Relaxed structures: Cu2CdGeS4

In Cu2CdGeS4, one Cd atom in 4 was replaced by Ga or Ag. All runs used one cell of 32 atoms, in which the atoms and the lattice relaxed.

Ga substituting for Cd in Cu2CdGeS4 (Pmn21), 1 in 4, relaxed in r2SCAN:
32
Lattice="0 -6.5273 -6.2673 0 6.4903 -6.2287 7.7457 0.0185 6.248" pbc="T T T"
Cd 0 -2.188 -9.295
Cu 1.921 1.122 -9.329
S 0 2.067 -8.493
S 2.047 -0.999 -8.436
Cu 5.841 -1.153 -6.278
Ge 0 -4.448 -6.159
Cu 1.887 -1.146 -6.162
Ge 0 2.135 -6.176
Cd 3.876 2.206 -6.226
S 0 4.278 -5.563
S 1.79 -5.534 -5.383
S 0 -2.264 -5.408
S 3.891 -1.93 -5.367
S 1.767 1.022 -5.372
S 5.956 0.975 -5.364
Ge 3.908 -2.124 -3.085
Cu 1.887 1.071 -3.07
Cu 5.825 1.14 -3.081
Ge 3.837 4.385 -3.066
Ga 0 -2.227 -3.048
S 3.908 -4.348 -2.532
S 3.837 2.161 -2.512
S 1.909 -1.125 -2.321
S 5.837 5.384 -2.302
S 5.699 -0.981 -2.188
S 0 1.971 -2.134
Cu 1.905 -1.134 -0.03
Cd 3.87 2.224 0.022
Cu 5.858 -1.127 0.086
S 3.855 -1.911 0.881
S 5.979 1.041 0.876
Cu 5.859 1.09 3.178

Ga substituting for Cd in Cu2CdGeS4 (Pmn21), 1 in 4, relaxed in PBEsol:
32
Lattice="0 -6.4855 -6.2219 0 6.4525 -6.1874 7.6773 0.0165 6.2047" pbc="T T T"
Cu 1.904 1.115 -9.269
Cd 0 -2.189 -9.233
S 0 2.041 -8.461
S 2.013 -0.977 -8.369
Cu 5.788 -1.141 -6.227
Cd 3.84 2.2 -6.18
Ge 0 -4.414 -6.117
Cu 1.869 -1.131 -6.115
Ge 0 2.128 -6.131
S 0 4.287 -5.524
S 0 -2.212 -5.387
S 1.796 -5.513 -5.339
S 3.852 -1.91 -5.349
S 1.773 1.002 -5.321
S 5.881 0.956 -5.322
Ge 3.878 -2.117 -3.061
Cu 5.774 1.132 -3.064
Ga 0 -2.215 -3.034
Cu 1.881 1.061 -3.048
Ge 3.799 4.352 -3.044
S 3.868 -4.345 -2.505
S 3.809 2.124 -2.487
S 1.897 -1.098 -2.289
S 5.78 5.371 -2.272
S 5.664 -0.96 -2.165
S 0 1.943 -2.152
Cu 1.889 -1.124 -0.022
Cd 3.837 2.217 0.025
Cu 5.808 -1.114 0.089
S 3.825 -1.893 0.855
S 5.905 1.019 0.883
Cu 5.797 1.077 3.157

Ga substituting for Cd in Cu2CdGeS4 (Pmn21), 1 in 4, relaxed in HSE06:
32
Lattice="0 -6.5649 -6.2833 0 6.5321 -6.2491 7.8091 0.0164 6.2662" pbc="T T T"
Cu 1.948 1.146 -9.354
Cd 0 -2.201 -9.316
S 2.08 -1.033 -8.495
S 0 2.09 -8.492
Cu 5.888 -1.17 -6.299
Ge 0 -4.476 -6.171
Cu 1.907 -1.17 -6.184
Ge 0 2.147 -6.198
Cd 3.908 2.227 -6.231
S 0 4.274 -5.576
S 1.798 -5.546 -5.417
S 0 -2.326 -5.404
S 1.773 1.047 -5.42
S 6.011 1.003 -5.4
S 3.923 -1.96 -5.343
Ge 3.937 -2.129 -3.086
Cu 1.9 1.104 -3.083
Cu 5.862 1.162 -3.088
Ge 3.872 4.419 -3.069
Ga 0 -2.241 -3.034
S 3.941 -4.323 -2.521
S 3.868 2.226 -2.504
S 1.957 -1.154 -2.359
S 5.852 5.395 -2.342
S 5.729 -1.016 -2.228
S 0 2.001 -2.121
Cu 1.921 -1.154 -0.033
Cd 3.901 2.244 0.035
Cu 5.902 -1.153 0.082
S 6.036 1.064 0.846
S 3.886 -1.943 0.923
Cu 5.909 1.121 3.183

Ag substituting for Cd in Cu2CdGeS4 (Pmn21), 1 in 4, relaxed in r2SCAN:
32
Lattice="0 -6.5137 -6.2913 0 6.5214 -6.2994 7.678 -0.0039 6.2953" pbc="T T T"
Cd 0 -2.235 -9.397
Cu 1.91 1.141 -9.391
S 2.066 -1.002 -8.552
S 0 1.959 -8.487
Cu 1.908 -1.126 -6.264
Cu 5.764 -1.118 -6.271
Ge 0 2.093 -6.268
Cd 3.841 2.224 -6.259
Ge 0 -4.382 -6.238
S 0 -2.235 -5.661
S 0 4.267 -5.646
S 1.762 -5.499 -5.39
S 1.771 1.011 -5.394
S 5.916 1.019 -5.394
S 3.839 -1.923 -5.333
Ag 0 -2.219 -3.155
Ge 3.811 -2.076 -3.078
Cu 1.934 1.093 -3.102
Cu 5.768 1.137 -3.096
Ge 3.867 4.441 -3.082
S 3.842 -4.265 -2.505
S 3.836 2.253 -2.509
S 5.612 -1.006 -2.257
S 5.629 5.496 -2.25
S 2.049 -1.022 -2.246
S 0 1.911 -2.195
Cu 1.914 -1.122 0.025
Cu 5.77 -1.13 0.031
Cd 3.837 2.22 0.037
S 5.907 1.008 0.902
S 3.839 -1.926 0.962
Cu 5.744 1.089 3.194

Ag substituting for Cd in Cu2CdGeS4 (Pmn21), 1 in 4, relaxed in PBEsol:
32
Lattice="0 -6.4671 -6.2448 0 6.473 -6.251 7.6062 -0.0029 6.2479" pbc="T T T"
Cd 0 -2.221 -9.334
Cu 1.892 1.122 -9.322
S 2.031 -0.984 -8.475
S 0 1.956 -8.454
Ge 0 -4.339 -6.186
Cu 1.888 -1.112 -6.218
Cu 5.709 -1.102 -6.226
Ge 0 2.085 -6.221
Cd 3.806 2.211 -6.213
S 0 -2.187 -5.589
S 0 4.268 -5.603
S 1.762 -5.474 -5.339
S 3.803 -1.906 -5.318
S 1.77 0.99 -5.342
S 5.844 0.996 -5.342
Ag 0 -2.215 -3.125
Ge 3.773 -2.07 -3.055
Cu 1.914 1.08 -3.078
Cu 5.714 1.119 -3.074
Ge 3.834 4.4 -3.058
S 3.806 -4.268 -2.482
S 3.8 2.202 -2.486
S 1.996 -1.011 -2.227
S 5.575 -0.987 -2.227
S 0 1.899 -2.199
S 5.61 5.459 -2.23
Cu 1.897 -1.104 0.022
Cu 5.719 -1.115 0.03
Cd 3.8 2.208 0.034
S 3.803 -1.909 0.93
S 5.836 0.987 0.906
Cu 5.693 1.077 3.17

Ag substituting for Cd in Cu2CdGeS4 (Pmn21), 1 in 4, relaxed in HSE06:
32
Lattice="0 -6.5598 -6.3131 0 6.5666 -6.3201 7.7296 -0.0034 6.3166" pbc="T T T"
Cd 0 -2.262 -9.421
Cu 1.925 1.159 -9.423
S 2.082 -1.029 -8.603
S 0 1.978 -8.494
Ge 0 -4.416 -6.26
Cu 1.917 -1.148 -6.286
Cu 5.806 -1.136 -6.295
Ge 0 2.106 -6.286
Cd 3.867 2.249 -6.268
S 0 -2.283 -5.67
S 0 4.263 -5.651
S 1.768 -5.518 -5.433
S 1.777 1.037 -5.435
S 5.962 1.045 -5.436
S 3.866 -1.952 -5.331
Ag 0 -2.241 -3.148
Ge 3.843 -2.091 -3.087
Cu 1.951 1.109 -3.114
Cu 5.804 1.155 -3.106
Ge 3.887 4.473 -3.09
S 3.868 -4.26 -2.498
S 3.861 2.303 -2.501
S 2.08 -1.041 -2.275
S 5.648 -1.033 -2.287
S 5.65 5.522 -2.279
S 0 1.939 -2.185
Cu 5.813 -1.151 0.031
Cu 1.923 -1.139 0.022
Cd 3.863 2.245 0.048
S 5.953 1.034 0.882
S 3.864 -1.955 0.986
Cu 5.779 1.106 3.203
